PtPdCo2Si3Ge (Pm)

PtPdCo2Si3Ge was derived from PtPdNi2Si4 (Pm; itself made from PtSi by substitution) by replacing Ni by Co, then replacing 25% of the Si by Ge in an ordered pattern.

PBE: plane-wave DFT, gave the structure
MACE-MPA-0: machine-learned potential, relaxed for itself

Computing times, on virtual CPUs of a shared Intel Xeon (Granite Rapids) server
Method | k-points | One run
PBE | 7×11×7 | 4.9 min on 1 CPU
MACE-MPA-0 | n/a | under 1 s on 1 CPU
One run is the wall time to compute the 8-atom cell from scratch, at fixed geometry with those k-points, plus any analysis of its bands, orbitals and charges, which differs between methods.

The density of states is a broadened average over interpolated bands, and can be 20% or more from the value at the Fermi level itself. The properties listed below are for a state with no moment on Co.

The crystal is monoclinic (Pm). Its primitive cell in POSCAR format:
PtPdCo2Si3Ge
1.0
0 -0.0737 5.3386
3.4465 0 0
0 6.0047 -0.0009
Ge Si Co Pd Pt
1 3 2 1 1
Direct
0.7131 0 0.0764
0.2829 0.5 0.921
0.1597 0 0.4226
0.8418 0.5 0.5782
0.0094 0 0.7963
0 0.5 0.2043
0.5013 0 0.6966
0.4917 0.5 0.3046

Formation energy (eV/atom): PBE gives −0.521, MACE-MPA-0 gives −0.528
Volume per atom (Å³): PBE gives 13.81, MACE-MPA-0 gives 13.70
Bulk modulus (GPa): MACE-MPA-0 gives 169
Density of states within 0.4 eV of E_F (states/eV per atom): PBE gives 0.31

It has no band gap in PBE.

At 0 K, MACE-MPA-0 finds no imaginary vibration in a supercell of 32 atoms. Its PBE energy of mixing from PtPdCo2Si4 and PtPdCo2Ge4 in the Pm structure is +10 meV/atom.